Relaxed structures: GaAl5N4As2

In GaAl5N4As2, one N atom in 16 (site 1 of 4) was replaced by C, O or Si. All runs used one cell of 48 atoms, in which the atoms and the lattice relaxed.

C substituting for N (site 1 of 4) in GaAl5N4As2 (P3m1), 1 in 16, relaxed in PBE (VASP):
{"group": "P3m1", "cell": {"a": 6.782, "c": 17.343}, "sites": [["Al", "1a", 0, 0, 0.187], ["Al", "1a", 0, 0, 0.4739], ["Al", "1a", 0, 0, 0.8299], ["Al", "1c", "2/3", "1/3", 0.6946], ["Al", "1c", "2/3", "1/3", 0.9706], ["Al", "3d", 0.0027, 0.5014, 0.8309], ["Al", "3d", 0.1655, 0.331, 0.6935], ["Al", "3d", 0.1677, 0.3355, 0.9721], ["Al", "3d", 0.5, 0.0001, 0.1876], ["Al", "3d", 0.5002, 0.0004, 0.4727], ["As", "1a", 0, 0, 0.0438], ["As", "1c", "2/3", "1/3", 0.5482], ["As", "3d", 0.1678, 0.3356, 0.5468], ["As", "3d", 0.5009, 0.0017, 0.0448], ["C", "1a", 0, 0, 0.7182], ["Ga", "1c", "2/3", "1/3", 0.33], ["Ga", "3d", 0.1663, 0.3327, 0.3304], ["N", "1a", 0, 0, 0.3638], ["N", "1c", "2/3", "1/3", 0.2151], ["N", "1c", "2/3", "1/3", 0.8609], ["N", "3d", 0.0014, 0.5007, 0.721], ["N", "3d", 0.1666, 0.3332, 0.2151], ["N", "3d", 0.1689, 0.3378, 0.8634], ["N", "3d", 0.5004, 0.0009, 0.3629]]}

O substituting for N (site 1 of 4) in GaAl5N4As2 (P3m1), 1 in 16, relaxed in PBE (VASP):
{"group": "P3m1", "cell": {"a": 6.822, "c": 17.208}, "sites": [["Al", "1a", 0, 0, 0.1881], ["Al", "1a", 0, 0, 0.4751], ["Al", "1a", 0, 0, 0.8343], ["Al", "1c", "2/3", "1/3", 0.6899], ["Al", "1c", "2/3", "1/3", 0.9705], ["Al", "3d", 0.0048, 0.5024, 0.4744], ["Al", "3d", 0.1678, 0.3355, 0.9702], ["Al", "3d", 0.1736, 0.3472, 0.6915], ["Al", "3d", 0.5, 0.0001, 0.1888], ["Al", "3d", 0.5007, 0.0015, 0.8315], ["As", "1a", 0, 0, 0.0418], ["As", "1c", "2/3", "1/3", 0.5456], ["As", "3d", 0.166, 0.332, 0.5493], ["As", "3d", 0.5002, 0.0004, 0.0434], ["Ga", "1c", "2/3", "1/3", 0.3317], ["Ga", "3d", 0.1666, 0.3332, 0.3318], ["N", "1a", 0, 0, 0.3651], ["N", "1c", "2/3", "1/3", 0.2151], ["N", "1c", "2/3", "1/3", 0.8594], ["N", "3d", 0.1661, 0.3322, 0.8587], ["N", "3d", 0.1665, 0.333, 0.2152], ["N", "3d", 0.5, 0, 0.7206], ["N", "3d", 0.5002, 0.0004, 0.3641], ["O", "1a", 0, 0, 0.7246]]}

Si substituting for N (site 1 of 4) in GaAl5N4As2 (P3m1), 1 in 16, relaxed in PBE (VASP):
{"group": "P3m1", "cell": {"a": 6.881, "c": 17.401}, "sites": [["Al", "1a", 0, 0, 0.1865], ["Al", "1a", 0, 0, 0.4741], ["Al", "1a", 0, 0, 0.8411], ["Al", "1c", "2/3", "1/3", 0.6955], ["Al", "1c", "2/3", "1/3", 0.9713], ["Al", "3d", 0.0067, 0.5034, 0.8333], ["Al", "3d", 0.1713, 0.3427, 0.9764], ["Al", "3d", 0.1882, 0.3765, 0.688], ["Al", "3d", 0.5003, 0.0006, 0.1894], ["Al", "3d", 0.5013, 0.0026, 0.4692], ["As", "1a", 0, 0, 0.0428], ["As", "1c", "2/3", "1/3", 0.5464], ["As", "3d", 0.1706, 0.3411, 0.5421], ["As", "3d", 0.5032, 0.0064, 0.0473], ["Ga", "1c", "2/3", "1/3", 0.3284], ["Ga", "3d", 0.1655, 0.331, 0.3301], ["N", "1a", 0, 0, 0.364], ["N", "1c", "2/3", "1/3", 0.215], ["N", "1c", "2/3", "1/3", 0.8611], ["N", "3d", 0.0051, 0.5025, 0.7228], ["N", "3d", 0.1662, 0.3323, 0.2153], ["N", "3d", 0.1723, 0.3445, 0.8684], ["N", "3d", 0.5013, 0.0027, 0.3599], ["Si", "1a", 0, 0, 0.707]]}
